Computed properties of CaPS3 (C2/m)

The starting structure is a calculated one from the Open Quantum Materials Database.

Method
rev-vdW-DF2: plane-wave DFT (VASP), gave the structure
HSE06+D3(BJ): hybrid DFT (VASP), at the rev-vdW-DF2 geometry
PET-MAD-S 1.6+D3(BJ): machine-learned potential, relaxed for itself

Computing times, on virtual CPUs of a shared AMD EPYC server
Method | k-points | One run
rev-vdW-DF2 (VASP) | 4×4×4 | not given
r2SCAN+D3(BJ) (GPAW) | 4×4×4 | 4.9 min on 8 CPUs
MS-B86bl (VASP) | 4×4×4 | not given
HSE06+D3(BJ) (VASP) | 3×3×2 | not given
PET-MAD-S 1.6+D3(BJ) | n/a | under 1 s on 1 CPU
One run is the wall time to compute the 10-atom cell from scratch, at fixed geometry with those k-points, plus any analysis of its bands, orbitals and charges, which differs between methods.

The formation energy's elemental references include orthorhombic P and the S8 molecule. Optical values are for the mean permittivity over polarisations, from direct transitions, broadened by 0.1 eV or more, and lack excitons, local fields and phonons. They have a k-mesh of their own (6×6×6), which can leave them a few per cent off. For HSE06+D3(BJ) they come from the transitions of rev-vdW-DF2, all moved by the difference between the direct gaps, which can jump by a few tenths of an eV where that gap changes its k-point or its bands. The onset of absorption is not the band gap. In tests on known crystals, it was typically 23% too low in PBEsol and 8% too low in r2SCAN, but 9% too high with the hybrid HSE06. In tests on transparent crystals, the index at 589 nm was typically 11% too high in PBEsol and 6% too high in r2SCAN, and 3 or 4% off with the hybrid HSE06.

Structure
data_CaPS3
_symmetry_space_group_name_H-M 'C2/m'
_symmetry_Int_Tables_number 12
_cell_length_a 6.512
_cell_length_b 11.287
_cell_length_c 6.869
_cell_angle_alpha 90
_cell_angle_beta 107.82
_cell_angle_gamma 90
loop_
_atom_site_label
_atom_site_fract_x
_atom_site_fract_y
_atom_site_fract_z
P1 0.5549 0 0.1705
S1 0.2801 0 0.2557
S2 0.2341 0.3494 0.2603
Ca1 0 0.1673 0

Properties
Property | rev-vdW-DF2 | HSE06+D3(BJ) | PET-MAD-S 1.6+D3(BJ)
Band gap (eV) | 2.46 | 3.62 | n/a
Formation energy (eV/atom) | −1.141 | n/a | −1.281
Volume per atom (Å³) | 24.03 | n/a | 24.05
Onset of strong absorption (10 per μm), in eV | 3.57 | 4.66 | n/a
Reflectance at 589 nm (%) | 19.4 | 15.8 | n/a

In rev-vdW-DF2 the gap is indirect; the valence edge is mainly S p; the conduction edge is mainly Ca d and S p.

Experiment
A sample of this composition has been made, with a cell that fits P21/c (quoted by Wang et al., 2020).

Stability
At 0 K, rev-vdW-DF2 in the program Quantum ESPRESSO finds it unstable, with imaginary vibration at the zone centre (down to 42i cm⁻¹).